Relaxed structures: HfVPd3Te10

One point defect at a time was put into HfVPd3Te10: Te vacancy (site 5 of 10); Te vacancy (site 7 of 10); Te vacancy (site 9 of 10). The perfect cell has 30 atoms. Its lattice was held, and the atoms relaxed.

HfVPd3Te10 (P1), spin-polarized, relaxed in PBEsol:
30
Lattice="-6.731 1.907 -0.7723 0 7.6282 0 1.9487 -3.8141 -14.3705" pbc="T T T"
Pd 1.577 -0.001 -14.33
Pd 1.577 3.813 -14.33
Te -0.288 -1.909 -14.091
Te -0.288 1.905 -14.091
Te -2.568 0 -12.254
Te -2.568 3.815 -12.254
Te 1.316 0.001 -11.679
Te 1.316 3.815 -11.679
Hf -0.774 -1.907 -11.149
Hf -0.774 1.907 -11.149
Te -2.952 1.907 -9.131
Te -2.952 5.721 -9.131
Te 0.739 -1.905 -8.753
Te 0.739 1.909 -8.753
Pd -1.124 0.001 -8.494
Pd -1.124 3.815 -8.494
V -2.466 1.909 -6.539
V -2.466 5.723 -6.539
Te -4.407 0.002 -6.281
Te -4.407 3.816 -6.281
Te -0.736 0.002 -5.854
Te -0.736 3.816 -5.854
Te -3.002 1.907 -3.824
Te -3.002 5.721 -3.824
Pd -4.869 3.812 -3.644
Pd -4.869 7.626 -3.644
Te -0.026 -0.004 -2.641
Te -0.026 3.81 -2.641
Te -5.215 3.815 -0.934
Te -5.215 7.629 -0.934

A neutral Te vacancy (site 5 of 10) in HfVPd3Te10 (P1), 30-atom cell, spin-polarized, relaxed in PBEsol:
29
Lattice="-6.731 1.907 -0.7723 0 7.6282 0 1.9487 -3.8141 -14.3705" pbc="T T T"
Pd 1.586 -0.023 -14.275
Pd 1.594 3.806 -14.278
Te -0.27 -1.932 -14.076
Te -0.283 1.891 -14.08
Te -2.569 -0.009 -12.285
Te -2.612 3.79 -12.244
Te 1.268 -0.03 -11.588
Te 1.273 3.81 -11.601
Hf -0.845 -1.931 -11.178
Hf -0.815 1.895 -11.1
Te -3.135 1.857 -9.147
Te -2.869 5.819 -9.132
Te 0.704 1.994 -8.695
Pd -1.301 3.77 -8.574
Pd -1.147 0.097 -8.532
V -2.472 1.797 -6.573
V -2.402 5.847 -6.564
Te -4.431 -0.019 -6.27
Te -4.317 3.838 -6.296
Te -0.763 3.828 -5.996
Te -0.586 -0.003 -5.95
Te -2.948 5.739 -3.851
Te -2.958 1.889 -3.847
Pd -4.814 3.816 -3.653
Pd -4.838 7.62 -3.613
Te 0.018 0.001 -2.607
Te 0.007 3.798 -2.62
Te -5.197 3.806 -0.933
Te -5.201 7.614 -0.887

A neutral Te vacancy (site 7 of 10) in HfVPd3Te10 (P1), 30-atom cell, spin-polarized, relaxed in PBEsol:
29
Lattice="-6.731 1.907 -0.7723 0 7.6282 0 1.9487 -3.8141 -14.3705" pbc="T T T"
Pd 1.648 3.838 -14.357
Pd 1.64 0.001 -14.33
Te -0.241 -1.897 -14.123
Te -0.236 1.916 -14.141
Te -2.61 -0.003 -12.25
Te -2.634 3.816 -12.233
Te 1.272 -0.011 -11.697
Te 1.293 3.821 -11.719
Hf -0.804 -1.93 -11.18
Hf -0.805 1.928 -11.209
Te -3.048 1.909 -9.132
Te -3.065 5.7 -9.104
Pd -1.276 -0.01 -8.776
Te 0.6 -1.859 -8.695
Te 0.563 1.853 -8.72
Pd -1.239 3.811 -8.514
V -2.634 2.195 -6.511
V -2.756 5.359 -6.483
Te -4.717 3.718 -6.334
Te -4.133 -0.015 -6.194
Te -0.731 3.879 -5.867
Te -2.817 1.894 -3.76
Te -2.806 5.757 -3.752
Pd -4.686 3.836 -3.626
Pd -4.696 7.64 -3.571
Te 0.164 0.024 -2.663
Te 0.144 3.825 -2.641
Te -5.107 3.833 -0.891
Te -5.142 7.64 -0.865

A neutral Te vacancy (site 9 of 10) in HfVPd3Te10 (P1), 30-atom cell, spin-polarized, relaxed in PBEsol:
29
Lattice="-6.731 1.907 -0.7723 0 7.6282 0 1.9487 -3.8141 -14.3705" pbc="T T T"
Pd 1.642 0.023 -14.304
Pd 1.639 3.839 -14.283
Te -0.212 -1.875 -14.082
Te -0.223 1.924 -14.055
Te -2.442 0.007 -12.308
Te -2.451 3.813 -12.301
Te 1.414 0 -11.642
Te 1.422 3.814 -11.623
Hf -0.682 -1.91 -11.141
Hf -0.688 1.909 -11.118
Te -2.91 1.908 -9.159
Te -2.914 5.689 -9.191
Te 0.751 -1.901 -8.71
Te 0.766 1.874 -8.718
Pd -1.121 -0.007 -8.477
Pd -1.083 3.792 -8.482
V -2.593 5.584 -6.656
V -2.499 1.985 -6.564
Te -4.505 3.832 -6.261
Te -4.384 7.564 -6.243
Te -0.973 -0.079 -5.814
Te -0.786 3.843 -5.81
Te -3.15 1.93 -3.845
Pd -5.042 3.783 -3.673
Pd -5.012 7.69 -3.678
Te -0.173 0.01 -2.572
Te -0.05 3.841 -2.649
Te -5.169 3.849 -1.011
Te -5.167 7.645 -1.006
